Computed properties of In3TlAl2Sb6 (Pmm2)

This crystal was built from In3GaAl2Sb6 (Pmm2; itself made from AlSb by substitution) by replacing Ga by Tl.

r2SCAN: meta-GGA DFT (VASP), gave the structure
HSE06: hybrid DFT (VASP), at the r2SCAN geometry
PBEsol: plane-wave DFT (VASP), relaxed for itself
PET-MAD-S 1.6: machine-learned potential, relaxed for itself

Computing times, on virtual CPUs of a shared Intel Xeon server
Method | k-points | One run
r2SCAN (VASP) | 7×2×5 | not given
r2SCAN (GPAW) | 7×2×5 | 8.2 min on 8 CPUs
PBEsol (VASP) | 7×2×5 | not given
r2SCAN+D3(BJ) (VASP) | 7×2×5 | not given
HSE06 (VASP) | 4×1×3 | not given
PET-MAD-S 1.6 | n/a | under 1 s on 1 CPU
One run is the wall time to compute the 12-atom cell from scratch, at fixed geometry with those k-points, plus any analysis of its bands, orbitals and charges, which differs between methods.

Spin-orbit coupling is left out of the properties listed below, though the crystal holds Sb and Tl.

Method | Band gap (eV) | Formation energy (eV/atom) | Volume per atom (Å³) | Bulk modulus (GPa)
r2SCAN | 0.17 | −0.183 | 33.49 | n/a
HSE06 | 0.40 | n/a | n/a | n/a
PBEsol | 0.00 | −0.036 | 33.06 | n/a
PET-MAD-S 1.6 | n/a | −0.184 | 33.41 | 44

The r2SCAN gap is so narrow that the bands may be crossed or inverted.

At 0 K, PET-MAD-S 1.6 finds no imaginary vibration in a supercell of 48 atoms.

The crystal is orthorhombic (Pmm2). Its primitive cell in fractional coordinates:
a, b, c = 4.557, 13.695, 6.44 Å; α, β, γ = 90°, 90°, 90°
Al 0.5 0.1618 0.5013
Al 0.5 0.8382 0.5013
Tl 0.5 0.5 0.4987
In 0 0.3258 0.999
In 0 0 0.0026
In 0 0.6742 0.999
Sb 0.5 0.322 0.741
Sb 0 0.1638 0.2725
Sb 0.5 0 0.7395
Sb 0 0.8362 0.2725
Sb 0.5 0.678 0.741
Sb 0 0.5 0.2315

Al has 4 Sb at 2.68 to 2.71 Å; Tl has 4 Sb at 2.86 to 2.90 Å; In has 4 Sb at 2.82 to 2.84 Å.